Relaxed structures: HfWO4

Films of HfWO4 with (100) faces were cut to different thicknesses. Each has the bulk's composition, and bare surfaces. Indices refer to the conventional cell of the ordered crystal (P21). The in-plane lattice was held at the bulk's, and all atoms relaxed.

The (100) surface of HfWO4 (P21), 5.0 Å film, relaxed in PBE (VASP):
12
Lattice="5.0416 0 0 0 5.3277 0 0 0 17.4791" pbc="T T F"
O 1.367 0.842 6.698
O 1.368 3.41 6.698
Hf 0.39 4.79 7.708
W 2.017 2.126 7.935
O 3.731 0.732 8.157
O 3.732 3.52 8.157
O 1.211 0.732 9.322
O 1.211 3.52 9.322
W 4.538 2.126 9.544
Hf 2.911 4.79 9.771
O 3.889 0.842 10.781
O 3.888 3.409 10.782

The (100) surface of HfWO4 (P21), 9.9 Å film, relaxed in PBE (VASP):
24
Lattice="5.0416 0 0 0 5.3277 0 0 0 22.4435" pbc="T T F"
O 1.294 3.364 6.648
O 1.378 0.795 6.684
Hf 0.34 4.753 7.701
W 2.035 2.117 7.881
O 3.72 3.448 8.245
O 3.753 0.795 8.342
O 1.217 0.72 9.217
O 1.278 3.527 9.209
W 4.775 2.169 9.686
Hf 2.822 4.848 9.897
O 4.231 3.747 10.796
O 3.407 1.119 10.966
O 0.886 2.057 11.478
O 1.71 4.757 11.647
Hf 0.301 3.656 12.546
W 2.254 1.007 12.758
O 3.737 2.456 13.227
O 3.799 4.976 13.234
O 1.232 2.381 14.101
O 1.199 5.056 14.198
W 4.556 1.059 14.562
Hf 2.86 3.751 14.743
O 3.899 2.381 15.76
O 3.815 5.14 15.795

The (100) surface of HfWO4 (P21), 14.9 Å film, relaxed in PBE (VASP):
36
Lattice="5.0416 0 0 0 5.3277 0 0 0 27.4078" pbc="T T F"
O 1.375 0.808 6.687
O 1.278 3.375 6.657
Hf 0.33 4.773 7.703
W 2.025 2.131 7.891
O 3.712 3.464 8.264
O 3.75 0.812 8.354
O 1.219 0.732 9.219
O 1.262 3.545 9.213
W 4.777 2.176 9.706
Hf 2.813 4.841 9.899
O 4.198 3.738 10.837
O 3.43 1.119 10.971
O 0.88 2.063 11.477
O 1.688 4.767 11.624
Hf 0.265 3.676 12.585
W 2.257 1.045 12.695
O 3.793 2.365 13.332
O 3.804 5.036 13.375
O 1.283 2.392 14.033
O 1.272 5.063 14.075
W 4.777 1.055 14.713
Hf 2.786 3.752 14.823
O 4.209 2.661 15.784
O 3.401 0.038 15.931
O 0.909 0.981 16.437
O 1.677 3.69 16.571
Hf 0.292 2.587 17.509
W 2.256 5.252 17.701
O 3.739 1.368 18.189
O 3.783 3.883 18.195
O 1.229 1.288 19.054
O 1.191 3.964 19.144
W 4.546 5.297 19.517
Hf 2.851 2.655 19.705
O 3.896 1.292 20.721
O 3.799 4.053 20.75
